Relaxed structures: Pt2Al

The amount of Pd in Pt2Al was varied, by putting it in place of one Pt atom (site 2 of 2) in cells of 24 and 12 atoms. In each cell the atoms and the lattice relaxed.

Pt2Al (Pnma), relaxed in BEEF-vdW (VASP):
{"group": "Pnma", "cell": {"a": 5.491, "b": 4.128, "c": 8.011}, "sites": [["Al", "4c", 0.1921, 0.25, 0.1039], ["Pt", "4c", 0.0427, 0.25, 0.7914], ["Pt", "4c", 0.1611, 0.25, 0.4313]]}

Pd substituting for Pt (site 2 of 2) in Pt2Al (Pnma), 6.25% Pd, relaxed in r2SCAN (our DFT code):
24
Lattice="-5.4147 4.0777 -0.0014 5.4147 4.0777 0.0014 -0.0021 4.0777 -7.9202" pbc="T T T"
Pd -1.839 9.175 -7.38
Pt 3.572 9.175 -7.369
Al 1.022 5.097 -7.099
Al 1.029 9.175 -7.101
Pt -0.241 7.136 -6.269
Pt 5.174 7.136 -6.267
Pt -2.944 7.144 -5.626
Pt 2.471 7.128 -5.625
Al -1.682 5.097 -4.78
Al -1.696 9.175 -4.768
Pt 0.877 5.097 -4.492
Pt 0.852 9.175 -4.51
Pt -0.87 3.061 -3.422
Pt -0.87 7.133 -3.422
Al 1.684 3.053 -3.141
Al 1.684 7.141 -3.141
Pt -2.462 5.097 -2.29
Pt 2.949 5.097 -2.288
Pt -5.167 5.097 -1.667
Pt 0.229 5.097 -1.653
Al -1.03 3.054 -0.824
Al -1.03 7.14 -0.824
Pt -3.575 3.06 -0.542
Pt 1.84 3.057 -0.54

Pd substituting for Pt (site 2 of 2) in Pt2Al (Pnma), 6.25% Pd, relaxed in PBEsol (our DFT code):
24
Lattice="-5.3902 4.066 -0.0029 5.3902 4.066 0.0029 -0.0042 4.066 -7.8946" pbc="T T T"
Pd -1.827 9.148 -7.356
Pt 3.555 9.148 -7.344
Al 1.01 5.082 -7.081
Al 1.007 9.148 -7.083
Pt -0.248 7.114 -6.228
Pt 5.143 7.117 -6.225
Pt -2.939 7.122 -5.627
Pt 2.451 7.109 -5.624
Al -1.688 5.082 -4.759
Al -1.698 9.148 -4.755
Pt 0.874 5.082 -4.479
Pt 0.851 9.148 -4.495
Pt -0.869 3.051 -3.412
Pt -0.869 7.113 -3.412
Al 1.687 3.045 -3.134
Al 1.687 7.12 -3.134
Pt -2.445 5.082 -2.263
Pt 2.941 5.082 -2.263
Pt -5.139 5.082 -1.681
Pt 0.236 5.082 -1.669
Al -1.016 3.048 -0.815
Al -1.016 7.117 -0.815
Pt 1.826 3.048 -0.538
Pt -3.564 3.051 -0.541

Pd substituting for Pt (site 2 of 2) in Pt2Al (Pnma), 6.25% Pd, relaxed in BEEF-vdW (VASP):
24
Lattice="-5.494 4.1338 -0.0006 5.494 4.1338 0.0006 -0.0009 4.1338 -7.99" pbc="T T T"
Pd -1.858 9.301 -7.444
Pt 3.633 9.301 -7.435
Al 1.051 5.167 -7.16
Al 1.061 9.301 -7.161
Pt -0.231 7.234 -6.331
Pt -0.231 11.368 -6.331
Pt -2.973 7.243 -5.667
Pt 2.521 7.225 -5.666
Al -1.689 5.167 -4.826
Al -1.703 9.301 -4.811
Pt 0.897 5.167 -4.532
Pt 0.874 9.301 -4.55
Pt -0.889 3.103 -3.453
Pt -0.889 7.231 -3.453
Al 1.693 3.096 -3.165
Al 1.693 7.239 -3.165
Pt -2.51 5.167 -2.319
Pt 2.98 5.167 -2.316
Pt -5.255 5.167 -1.674
Pt 0.22 5.167 -1.66
Al -1.061 3.095 -0.835
Al -1.061 7.239 -0.835
Pt -3.635 3.103 -0.546
Pt 1.859 3.098 -0.545

Pd substituting for Pt (site 2 of 2) in Pt2Al (Pnma), 6.25% Pd, relaxed in HSE06 (our DFT code):
24
Lattice="-5.4168 4.0651 -0.0031 5.4168 4.0651 0.0031 -0.0045 4.0651 -7.9008" pbc="T T T"
Pd -1.838 9.146 -7.363
Pt 3.572 9.146 -7.354
Al 1.038 5.081 -7.079
Al 1.038 9.146 -7.078
Pt -0.237 7.109 -6.257
Pt 5.18 7.119 -6.254
Pt -2.942 7.119 -5.606
Pt 2.475 7.109 -5.603
Al -1.668 5.081 -4.775
Al -1.688 9.146 -4.764
Pt 0.881 5.081 -4.478
Pt 0.848 9.146 -4.497
Pt -0.874 3.051 -3.417
Pt -0.874 7.112 -3.417
Al 1.671 3.043 -3.127
Al 1.671 7.12 -3.127
Pt -2.467 5.081 -2.29
Pt 2.946 5.081 -2.286
Pt -5.173 5.081 -1.661
Pt 0.224 5.081 -1.649
Al -1.044 3.047 -0.826
Al -1.044 7.116 -0.826
Pt -3.581 3.048 -0.54
Pt 1.836 3.05 -0.537

Pd substituting for Pt (site 2 of 2) in Pt2Al (Pnma), 12.5% Pd, relaxed in r2SCAN (our DFT code):
12
Lattice="0 -4.0755 0 -5.41 0 -0.0039 -0.0057 0 -7.9199" pbc="T T T"
Pd -1.841 -3.057 -7.37
Al -4.389 -3.057 -7.108
Pt -0.242 -1.019 -6.272
Pt -2.939 -1.019 -5.637
Al -1.699 -3.057 -4.766
Pt -4.549 -3.057 -4.505
Pt -0.875 -1.019 -3.424
Al -3.723 -1.019 -3.149
Pt -2.459 -3.057 -2.276
Pt -5.176 -3.057 -1.667
Al -1.03 -1.019 -0.823
Pt -3.573 -1.019 -0.546

Pd substituting for Pt (site 2 of 2) in Pt2Al (Pnma), 12.5% Pd, relaxed in PBEsol (our DFT code):
12
Lattice="0 -4.064 0 -5.3855 0 -0.0072 -0.0105 0 -7.8936" pbc="T T T"
Pd -1.833 -3.048 -7.347
Al -4.382 -3.048 -7.092
Pt -0.25 -1.016 -6.229
Pt -2.936 -1.016 -5.637
Al -1.702 -3.048 -4.753
Pt -4.528 -3.048 -4.495
Pt -0.875 -1.016 -3.412
Al -3.698 -1.016 -3.143
Pt -2.443 -3.048 -2.253
Pt -5.146 -3.048 -1.685
Al -1.018 -1.016 -0.812
Pt -3.564 -1.016 -0.547

Pd substituting for Pt (site 2 of 2) in Pt2Al (Pnma), 12.5% Pd, relaxed in BEEF-vdW (VASP):
12
Lattice="0 -4.1308 0 -5.4883 0 -0.0024 -0.0034 0 -7.996" pbc="T T T"
Pd -1.859 -3.098 -7.442
Al -4.44 -3.098 -7.173
Pt -0.232 -1.033 -6.338
Pt -2.967 -1.033 -5.68
Al -1.705 -3.098 -4.814
Pt -4.605 -3.098 -4.547
Pt -0.891 -1.033 -3.458
Al -3.792 -1.033 -3.173
Pt -2.506 -3.098 -2.306
Pt -5.262 -3.098 -1.675
Al -1.059 -1.033 -0.836
Pt -3.632 -1.033 -0.549

Pd substituting for Pt (site 2 of 2) in Pt2Al (Pnma), 12.5% Pd, relaxed in HSE06 (our DFT code):
12
Lattice="0 -4.0629 0 -5.413 0 -0.0091 -0.0133 0 -7.9018" pbc="T T T"
Pd -1.844 -3.047 -7.356
Al -4.382 -3.047 -7.092
Pt -0.238 -1.016 -6.259
Pt -2.94 -1.016 -5.618
Al -1.692 -3.047 -4.764
Pt -4.555 -3.047 -4.497
Pt -0.882 -1.016 -3.421
Al -3.742 -1.016 -3.139
Pt -2.466 -3.047 -2.275
Pt -5.185 -3.047 -1.671
Al -1.048 -1.016 -0.824
Pt -3.585 -1.016 -0.548
